Computed properties of NbW3C4 (Pm-3m)

NbW3C4 was derived from TaC (Fm-3m) by replacing Ta by Nb, then replacing 75% of the Nb by W in an ordered pattern.

Method
Structure relaxed by PBEsol in the program VASP. Relaxed separately: the machine-learned potential PET-MAD-S 1.6.

Computing times, on virtual CPUs of a shared server
Method | k-points | One run
PBEsol (VASP) | 8×8×8 | 63 s on 1 CPU
PET-MAD-S 1.6 | n/a | under 1 s on 1 CPU
One run is the wall time to compute the 8-atom cell from scratch, at fixed geometry with those k-points, plus any analysis of its bands, orbitals and charges, which differs between methods.

A machine-learned potential finds that this structure, once disturbed, distorts and gains at least 14 meV per atom. The density of states is a broadened average over interpolated bands, and can be 20% or more from the value at the Fermi level itself. The formation energy's elemental references include diamond-cubic C.

Structure
The crystal is cubic (Pm-3m). Its primitive cell in POSCAR format:
NbW3C4
1.0
0 4.3691 0
0 0 4.3691
4.3691 0 0
C W Nb
4 3 1
Direct
0.5 0.5 0.5
0.5 0 0
0 0.5 0
0 0 0.5
0 0 0
0 0.5 0.5
0.5 0 0.5
0.5 0.5 0

Properties
Property | Method and value
Formation energy (eV/atom) | PBEsol gives −0.021, PET-MAD-S 1.6 gives 0.022
Volume per atom (Å³) | PBEsol gives 10.43, PET-MAD-S 1.6 gives 10.56
Bulk modulus (GPa) | PBEsol gives 375, PET-MAD-S 1.6 gives 320
Density of states within 0.4 eV of E_F (states/eV per atom) | PBEsol gives 0.46
Shear modulus (GPa) | PBEsol gives 183, PET-MAD-S 1.6 gives 126

It has no band gap in PBEsol, and the states at the Fermi level are mainly W d and Nb d.

Stability
At 0 K, PBEsol finds it unstable, with imaginary vibration at the zone centre (down to 62i cm⁻¹).